Relaxed structures: Fe2CoPt5Ni2

Biaxial strain was applied to Fe2CoPt5Ni2 in the (100) plane. Positive strain is tensile. The atoms and the rest of the lattice relaxed, so that the only stress is the imposed one.

Fe2CoPt5Ni2 (P4mm), -1% biaxial strain in the (100) plane, spin-polarized, relaxed in PBE (VASP):
{"group": "Pmm2", "cell": {"a": 2.686, "b": 2.733, "c": 18.36}, "sites": [["Co", "1a", 0, 0, 0.4022], ["Fe", "1a", 0, 0, 0.1998], ["Fe", "1a", 0, 0, 0.7993], ["Ni", "1a", 0, 0, 0.5989], ["Ni", "1a", 0, 0, 0.9996], ["Pt", "1d", 0.5, 0.5, 0.0995], ["Pt", "1d", 0.5, 0.5, 0.3019], ["Pt", "1d", 0.5, 0.5, 0.4997], ["Pt", "1d", 0.5, 0.5, 0.6991], ["Pt", "1d", 0.5, 0.5, 0.9]]}

Fe2CoPt5Ni2 (P4mm), -0.5% biaxial strain in the (100) plane, spin-polarized, relaxed in PBE (VASP):
{"group": "Pmm2", "cell": {"a": 2.7, "b": 2.723, "c": 18.453}, "sites": [["Co", "1a", 0, 0, 0.4022], ["Fe", "1a", 0, 0, 0.1999], ["Fe", "1a", 0, 0, 0.7993], ["Ni", "1a", 0, 0, 0.599], ["Ni", "1a", 0, 0, 0.9996], ["Pt", "1d", 0.5, 0.5, 0.0995], ["Pt", "1d", 0.5, 0.5, 0.3019], ["Pt", "1d", 0.5, 0.5, 0.4997], ["Pt", "1d", 0.5, 0.5, 0.6991], ["Pt", "1d", 0.5, 0.5, 0.8999]]}

Fe2CoPt5Ni2 (P4mm), +0.5% biaxial strain in the (100) plane, spin-polarized, relaxed in PBE (VASP):
{"group": "Pmm2", "cell": {"a": 2.704, "b": 2.727, "c": 18.639}, "sites": [["Co", "1a", 0, 0, 0.5978], ["Fe", "1a", 0, 0, 0.2007], ["Fe", "1a", 0, 0, 0.8001], ["Ni", "1a", 0, 0, 0.0004], ["Ni", "1a", 0, 0, 0.4011], ["Pt", "1d", 0.5, 0.5, 0.1001], ["Pt", "1d", 0.5, 0.5, 0.3009], ["Pt", "1d", 0.5, 0.5, 0.5004], ["Pt", "1d", 0.5, 0.5, 0.6981], ["Pt", "1d", 0.5, 0.5, 0.9005]]}

Fe2CoPt5Ni2 (P4mm), +1% biaxial strain in the (100) plane, spin-polarized, relaxed in PBE (VASP):
{"group": "Pmm2", "cell": {"a": 2.696, "b": 2.74, "c": 18.731}, "sites": [["Co", "1a", 0, 0, 0.5978], ["Fe", "1a", 0, 0, 0.2007], ["Fe", "1a", 0, 0, 0.8001], ["Ni", "1a", 0, 0, 0.0004], ["Ni", "1a", 0, 0, 0.4011], ["Pt", "1d", 0.5, 0.5, 0.1001], ["Pt", "1d", 0.5, 0.5, 0.3009], ["Pt", "1d", 0.5, 0.5, 0.5004], ["Pt", "1d", 0.5, 0.5, 0.698], ["Pt", "1d", 0.5, 0.5, 0.9004]]}

Fe2CoPt5Ni2 (P4mm), +1% biaxial strain in the (100) plane, other dimensions held, spin-polarized, relaxed in PBE (VASP):
{"group": "Pmm2", "cell": {"a": 2.713, "b": 2.74, "c": 18.731}, "sites": [["Co", "1a", 0, 0, 0.5978], ["Fe", "1a", 0, 0, 0.2007], ["Fe", "1a", 0, 0, 0.8001], ["Ni", "1a", 0, 0, 0.0004], ["Ni", "1a", 0, 0, 0.4011], ["Pt", "1d", 0.5, 0.5, 0.1002], ["Pt", "1d", 0.5, 0.5, 0.3009], ["Pt", "1d", 0.5, 0.5, 0.5005], ["Pt", "1d", 0.5, 0.5, 0.698], ["Pt", "1d", 0.5, 0.5, 0.9004]]}
